Relaxed structures: ScInO3

In ScInO3, every O atom was replaced by S or Se. Each began in the structure of ScInO3, and the atoms and the lattice relaxed within its symmetry.

ScInO3 (P2/m), unstable to distortion according to a learned potential, relaxed in HSE06 (VASP):
{"group": "P2/m", "cell": {"a": 5.208, "b": 3.487, "c": 10.996, "beta": 90.25}, "sites": [["In", "2n", 0.4281, 0.5, 0.3262], ["O", "1a", 0, 0, 0], ["O", "1h", 0.5, 0.5, 0.5], ["O", "2m", 0.2542, 0, 0.2641], ["O", "2n", 0.2405, 0.5, 0.7803], ["Sc", "2m", 0.0778, 0, 0.833]]}

ScInO3 (P2/m), unstable to distortion according to a learned potential, relaxed in r2SCAN (VASP):
{"group": "P2/m", "cell": {"a": 5.171, "b": 3.493, "c": 11.037, "beta": 90.23}, "sites": [["In", "2n", 0.4163, 0.5, 0.3273], ["O", "1a", 0, 0, 0], ["O", "1h", 0.5, 0.5, 0.5], ["O", "2m", 0.2394, 0, 0.2665], ["O", "2n", 0.255, 0.5, 0.783], ["Sc", "2m", 0.0899, 0, 0.8342]]}

ScInS3 (P2/m), unstable to distortion according to a learned potential, relaxed in HSE06 (VASP):
{"group": "P2/m", "cell": {"a": 5.821, "b": 4.035, "c": 12.255, "beta": 90.75}, "sites": [["In", "2n", 0.2882, 0.5, 0.6618], ["S", "1a", 0, 0, 0], ["S", "1h", 0.5, 0.5, 0.5], ["S", "2m", 0.0358, 0, 0.6714], ["S", "2n", 0.4569, 0.5, 0.1719], ["Sc", "2m", 0.2106, 0, 0.1631]]}

ScInS3 (P2/m), unstable to distortion according to a learned potential, relaxed in PBEsol (VASP):
{"group": "P2/m", "cell": {"a": 5.665, "b": 3.983, "c": 11.82, "beta": 91.15}, "sites": [["In", "2n", 0.2611, 0.5, 0.661], ["S", "1a", 0, 0, 0], ["S", "1h", 0.5, 0.5, 0.5], ["S", "2m", 0.0047, 0, 0.3407], ["S", "2n", 0.4898, 0.5, 0.162], ["Sc", "2m", 0.2349, 0, 0.1636]]}

ScInS3 (P2/m), unstable to distortion according to a learned potential, relaxed in r2SCAN (VASP):
{"group": "P2/m", "cell": {"a": 5.744, "b": 4.025, "c": 12.074, "beta": 90.75}, "sites": [["In", "2n", 0.2716, 0.5, 0.6606], ["S", "1a", 0, 0, 0], ["S", "1h", 0.5, 0.5, 0.5], ["S", "2m", 0.0126, 0, 0.6659], ["S", "2n", 0.4781, 0.5, 0.1674], ["Sc", "2m", 0.2265, 0, 0.1624]]}

ScInSe3 (P2/m), unstable to distortion according to a learned potential, relaxed in PBEsol (VASP):
{"group": "P2/m", "cell": {"a": 5.754, "b": 4.144, "c": 12.294, "beta": 92.09}, "sites": [["In", "2n", 0.2438, 0.5, 0.6619], ["Sc", "2m", 0.2427, 0, 0.1672], ["Se", "1a", 0, 0, 0], ["Se", "1h", 0.5, 0.5, 0.5], ["Se", "2m", 0.0376, 0, 0.3541], ["Se", "2n", 0.4907, 0.5, 0.8458]]}

ScInSe3 (P2/m), unstable to distortion according to a learned potential, relaxed in r2SCAN (VASP):
{"group": "P2/m", "cell": {"a": 5.953, "b": 4.182, "c": 12.52, "beta": 91.26}, "sites": [["In", "2n", 0.2645, 0.5, 0.662], ["Sc", "2m", 0.2291, 0, 0.1653], ["Se", "1a", 0, 0, 0], ["Se", "1h", 0.5, 0.5, 0.5], ["Se", "2m", 0.0048, 0, 0.3439], ["Se", "2n", 0.4895, 0.5, 0.1609]]}
